Crystal record: Ru7Co (Fm-3m)

This crystal was derived from Ir7Co (Fm-3m) by replacing Ir by Ru.

Structure relaxed by r2SCAN in our DFT code. Relaxed separately: the hybrid HSE06 (our DFT code), PBEsol (our DFT code) and the machine-learned potential SevenNet-l3i5.

Computing times, on virtual CPUs of a shared AMD EPYC server
Method | k-points | One run
r2SCAN (our DFT code) | 9×9×9 | 38 s on 1 CPU
PBEsol (our DFT code) | 9×9×9 | 28 s on 1 CPU
HLE17 (VASP) | 9×9×9 | not given
r2SCAN (our DFT code, second run) | 9×9×9 | 58 s on 1 CPU
HSE03 (our DFT code) | 7×7×7 | 38 s on 6 CPUs
HSE06 (our DFT code) | 7×7×7 | 40 s on 6 CPUs
RPA@PBEsol (VASP) | n/a | not given
SevenNet-l3i5 | n/a | under 1 s on 1 CPU
PBEsol+DMFT (w2dynamics) | 14×14×14 | not given
One run is the wall time to compute the 8-atom cell from scratch, at fixed geometry with those k-points, plus any analysis of its bands, orbitals and charges, which differs between methods. The RPA's time for a cell covers about twenty starts of its program, on the primitive cell and several k-meshes, which count as one run. DMFT's k-points and times are for primitive cells, which can have fewer atoms, and one run covers its bands and all the iterations of its loop.

The properties listed below are for a state with no moment on Co. HSE06 tends to make a metal's bands too wide and its moments too large, so a GGA is often nearer to measurement. The density of states is a broadened average over interpolated bands, and can be 20% or more from the value at the Fermi level itself.

The crystal is cubic (Fm-3m). Its primitive cell in fractional coordinates:
a, b, c = 5.301, 5.301, 5.301 Å; α, β, γ = 60°, 60°, 60°
Co 0 0 0
Ru 0.5 0.5 0.5
Ru 0.5 0 0
Ru 0.5 0 0.5
Ru 0 0.5 0.5
Ru 0 0.5 0
Ru 0.5 0.5 0
Ru 0 0 0.5

Property | r2SCAN | HSE06 | PBEsol | SevenNet-l3i5
Formation energy (eV/atom) | 0.186 | 0.297 | 0.143 | 0.132
Volume per atom (Å³) | 13.17 | 12.90 | 13.00 | 13.61
Bulk modulus (GPa) | 325 | 346 | 333 | 311
Density of states at E_F (states/eV per atom) | 1.02 | 0.78 | 1.05 | n/a
Shear modulus (GPa) | 201 | 226 | 205 | 91
Debye temperature from elasticity (K) | 570 | 601 | 576 | 392
Highest phonon at Γ (cm⁻¹) | n/a | n/a | 218 | 241

It has no band gap in r2SCAN, and the states at the Fermi level are mainly Ru d. It has none in HSE03 or HSE06 either. Dynamical mean-field theory (PBEsol+DMFT in w2dynamics; U = 7.3 eV and J = 0.88 eV on Co d; U = 4.7 eV and J = 0.62 eV on Ru d) describes the paramagnet at 600 K. Such results depend on U and J. The paramagnet is a Fermi liquid. It has a mass enhancement of 1.3 and no large unscreened d moment.

At 0 K, PBEsol finds no imaginary vibration at the zone centre. In r2SCAN it is unstable against its elements. The RPA's numerical error is about 5 meV per atom in a crystal with a clear gap and 15 in one without (40 in a magnetic metal), or at times three times that, so it doesn't resolve smaller differences. Its formation energies count from magnetic elements whose own energies can be 0.1 to 0.2 eV per atom off. In RPA@PBEsol (VASP), at the r2SCAN geometry and so with some strain energy, this crystal's formation energy from the elements is 0.144 eV/atom.